Monoclinic K4AgAuBi2 from first principles

K4AgAuBi2 was derived from K2AgBi (C2221) by replacing 50% of the Ag by Au in an ordered pattern.

Structure relaxed by PBE in the program Quantum ESPRESSO. Also run on that structure: the hybrid HSE06@PBE (GPAW) and r2SCAN (VASP). Relaxed separately: the machine-learned potential MACE-MPA-0.

Computing times, on virtual CPUs of a shared server
Method | k-points | One run
PBE (Quantum ESPRESSO) | 4×4×4 | 3.8 min on 8 CPUs
r2SCAN (VASP) | 4×4×4 | not given
HSE06@PBE (GPAW) | 2×2×2 | not given
MACE-MPA-0 | n/a | under 1 s on 1 CPU
One run is the wall time to compute the 8-atom cell from scratch, at fixed geometry with those k-points, plus any analysis of its bands, orbitals and charges, which differs between methods.

Spin-orbit coupling is left out of the properties listed below, though the crystal holds Bi.

data_K4AgAuBi2
_symmetry_space_group_name_H-M 'C2/m'
_symmetry_Int_Tables_number 12
_cell_length_a 8.255
_cell_length_b 10.795
_cell_length_c 6.581
_cell_angle_alpha 90
_cell_angle_beta 90.55
_cell_angle_gamma 90
loop_
_atom_site_label
_atom_site_fract_x
_atom_site_fract_y
_atom_site_fract_z
K1 0.3355 0.3271 0.2543
Au1 0 0.5 0.5
Ag1 0 0.5 0
Bi1 0.2255 0 0.2487

Band gap (eV): PBE gives 0.80, HSE06@PBE gives 1.32, r2SCAN gives 1.17
Formation energy (eV/atom): PBE gives −0.389, MACE-MPA-0 gives −0.392
Volume per atom (Å³): PBE gives 36.66, MACE-MPA-0 gives 36.41
Bulk modulus (GPa): MACE-MPA-0 gives 18
Harmonic-mean electron mass (m_e): r2SCAN gives 0.240
Harmonic-mean hole mass (m_e): r2SCAN gives 1.25
Shear modulus (GPa): MACE-MPA-0 gives 8
Debye temperature from elasticity (K): MACE-MPA-0 gives 130

In PBE the gap is indirect; the valence edge is mainly Bi p. LDA in the program VASP disagrees on the volume per atom, giving 32.37 Å³.

At 0 K, PBE finds no imaginary vibration at the zone centre.